Zr6IrBi2 (P-62m)

Zr6IrBi2 was derived from Zr6IrSb2 (P-62m) by replacing Sb by Bi.

How was it computed?
VASP relaxed the cell in r2SCAN, with PBE PAW potentials (Zr_sv, Ir, Bi_d), a 450 eV cutoff, Gaussian smearing of 0.1 eV. A copy was also relaxed with PBEsol (VASP), the machine-learned potential PET-OMat-S and TM (VASP).

Computing times, on virtual CPUs of a shared Intel Xeon server
Method | k-points | One run
r2SCAN (VASP) | 5×5×10 | not given
r2SCAN (GPAW) | 5×5×10 | 8.3 min on 8 CPUs
PBEsol (VASP) | 5×5×10 | not given
SCAN (VASP) | 5×5×10 | not given
TM (VASP) | 5×5×10 | not given
PET-OMat-S | n/a | under 1 s on 1 CPU
One run is the wall time to compute the 9-atom cell from scratch, at fixed geometry with those k-points, plus any analysis of its bands, orbitals and charges, which differs between methods.

TM is Tao and Mo's meta-GGA, which comes from an expansion of the density matrix. The density of states is a broadened average over interpolated bands, and can be 20% or more from the value at the Fermi level itself. The k-mesh alone can make changes of about 3% in the density of states, so its trend here is hardly resolved.

What does the calculation predict?
Formation energy (eV/atom): r2SCAN gives −0.586, PBEsol gives −0.542, PET-OMat-S gives −0.467, TM gives −0.560
Volume per atom (Å³): r2SCAN gives 22.65, PBEsol gives 21.98, PET-OMat-S gives 22.87, TM gives 22.23
Bulk modulus (GPa): PET-OMat-S gives 104
Density of states within 0.4 eV of E_F (states/eV per atom): r2SCAN gives 0.74, PBEsol gives 0.82, TM gives 0.80

It has no band gap in r2SCAN, and the states at the Fermi level are mainly Zr d.

What is known of its stability?
At 0 K, PET-OMat-S finds no imaginary vibration in a supercell of 18 atoms.

Where are the atoms?
data_Zr6IrBi2
_symmetry_space_group_name_H-M 'P-62m'
_symmetry_Int_Tables_number 189
_cell_length_a 7.981
_cell_length_b 7.981
_cell_length_c 3.695
_cell_angle_alpha 90
_cell_angle_beta 90
_cell_angle_gamma 120
loop_
_atom_site_label
_atom_site_fract_x
_atom_site_fract_y
_atom_site_fract_z
Zr1 0 0.6016 0
Zr2 0 0.2451 0.5
Bi1 0.3333 0.6667 0.5
Ir1 0 0 0